Computed properties of Al2Ga2P2AsSb (Pmm2)

Al2Ga2P2AsSb was modelled from Ga4P2AsSb (Pmm2; itself made from In2PAs by substitution) by replacing 50% of the Ga by Al in an ordered pattern.

How was it computed?
We optimised the atoms and lattice with plane-wave HSE06 in our DFT code, keeping the symmetry. For comparison we relaxed it with r2SCAN (our DFT code) and PBEsol+D3(BJ)-ATM+SOC (our DFT code).

Computing times, on virtual CPUs of a shared AMD EPYC server
Method | k-points | One run
HSE06 (our DFT code) | 7×3×5 | 63 s on 2 CPUs
r2SCAN (our DFT code) | 7×3×5 | 37 s on 1 CPU
PBEsol+D3(BJ)-ATM+SOC (our DFT code) | 7×3×5 | 67 s on 1 CPU
SCAN (VASP) | 7×3×5 | not given
MN15-L (VASP) | 7×3×5 | not given
HISS (our DFT code) | 4×2×3 | 77 s on 1 CPU
One run is the wall time to compute the 8-atom cell from scratch, at fixed geometry with those k-points, plus any analysis of its bands, orbitals and charges, which differs between methods. Semilocal runs correct the energies, forces and stresses of HISS (our DFT code) for a coarse k-mesh, and a single run's time leaves them out.

The formation energy's elemental references include orthorhombic P.

What does the calculation predict?
Property | Method and value
Band gap (eV) | HSE06 gives 1.24, r2SCAN gives 0.85, PBEsol+D3(BJ)-ATM+SOC gives 0.47
Formation energy (eV/atom) | HSE06 gives −0.467, r2SCAN gives −0.466, PBEsol+D3(BJ)-ATM+SOC gives −0.275
Volume per atom (Å³) | HSE06 gives 23.03, r2SCAN gives 22.98, PBEsol+D3(BJ)-ATM+SOC gives 22.26
Harmonic-mean electron mass (m_e) | r2SCAN gives 0.178

In HSE06 the gap is indirect. MN15-L in the program VASP disagrees on the harmonic-mean electron mass, giving 0.291 m_e. The hybrid HISS in our DFT code disagrees on the harmonic-mean electron mass, giving 0.283 m_e.

What is known of its stability?
At 0 K, HSE06 finds no imaginary vibration at the zone centre.

Where are the atoms?
The crystal is orthorhombic (Pmm2). Its primitive cell in extended XYZ format, in Å:
8
Lattice="4.0222 0 0 0 8.0568 0 0 0 5.6865" pbc="T T T"
P 0 6.11 2.834
P 0 1.947 2.834
Al 0 0 1.421
Al 0 4.028 1.636
Ga 2.011 6.147 4.168
Ga 2.011 1.91 4.168
As 2.011 0 0.001
Sb 2.011 4.028 5.683